Relaxed structures: In3GaSb4

Films of In3GaSb4 with (010) faces were cut to different thicknesses. Each has the bulk's composition, and bare surfaces. Indices refer to the conventional cell of the ordered crystal (Cm). On the cubic axes of the simpler crystal in which Ga and In aren't told apart, (010) is of the type {110}. The in-plane lattice was held at the bulk's, and all atoms relaxed.

The (010) surface of In3GaSb4 (Cm), 9.2 Å film, relaxed in PBE (VASP):
32
Lattice="7.991 -0.0088 0 -2.6717 15.0815 0 0 0 19.9275" pbc="T T F"
Sb 1.299 0.872 6.076
Sb 3.953 8.648 6.131
Sb 1.449 12.183 6.217
Sb 6.51 4.609 6.314
In 1.079 3.55 7.04
In 1.101 14.904 7.035
In 6.338 7.371 7.055
Ga 3.748 11.13 7.119
In 0.113 0.08 8.581
In 2.841 7.663 8.606
Ga 5.464 3.87 8.697
In 0.146 11.408 8.676
Sb 5.452 1.155 8.908
Sb 2.896 4.778 8.861
Sb 0.127 8.542 8.935
Sb 5.37 12.273 8.92
Sb 1.463 1.001 10.992
Sb 6.706 4.732 11.008
Sb 4.116 8.695 11.02
Sb 1.56 12.319 11.067
Ga 4.128 11.41 11.23
In 4.177 0.122 11.322
In 1.481 3.867 11.251
In -1.223 7.621 11.347
Ga 5.084 3.589 12.809
In 2.436 7.364 12.893
In -0.257 11.091 12.888
In 5.002 14.912 12.872
Sb 5.174 12.15 13.613
Sb 2.785 4.643 13.71
Sb 5.289 1.107 13.797
Sb -0.037 8.413 13.852

The (010) surface of In3GaSb4 (Cm), 11.5 Å film, relaxed in PBE (VASP):
40
Lattice="7.991 -0.0088 0 -2.6717 15.0815 0 0 0 22.2367" pbc="T T F"
Sb 1.247 0.829 6.126
Sb 3.888 8.621 6.165
Sb 1.422 12.158 6.224
Sb 6.455 4.561 6.367
In 1.046 3.525 7.02
In 6.292 7.34 6.988
In 1.084 14.887 6.982
Ga 3.728 11.119 7.106
In 0.12 0.081 8.684
In 2.829 7.66 8.683
In 0.15 11.407 8.715
Sb 5.451 1.157 8.811
Ga 5.447 3.867 8.788
Sb 2.88 4.772 8.809
Sb 0.112 8.543 8.801
Sb 5.373 12.268 8.884
In 4.142 0.073 11.118
Sb 1.417 0.963 11.118
In 1.414 3.841 11.118
Sb 6.636 4.696 11.118
In -1.272 7.59 11.118
Sb 4.056 8.656 11.118
Ga 4.089 11.368 11.118
Sb 1.521 12.278 11.118
Sb 5.451 1.157 13.425
Ga 5.447 3.867 13.449
Sb 2.88 4.772 13.427
Sb 0.112 8.543 13.435
Sb 5.373 12.268 13.352
In 0.15 11.407 13.522
In 0.12 0.081 13.553
In 2.829 7.66 13.554
Ga 3.728 11.119 15.13
In 1.046 3.525 15.216
In 6.292 7.34 15.249
In 1.084 14.887 15.255
Sb 6.455 4.561 15.87
Sb 1.422 12.158 16.013
Sb 1.247 0.829 16.111
Sb 3.888 8.621 16.072
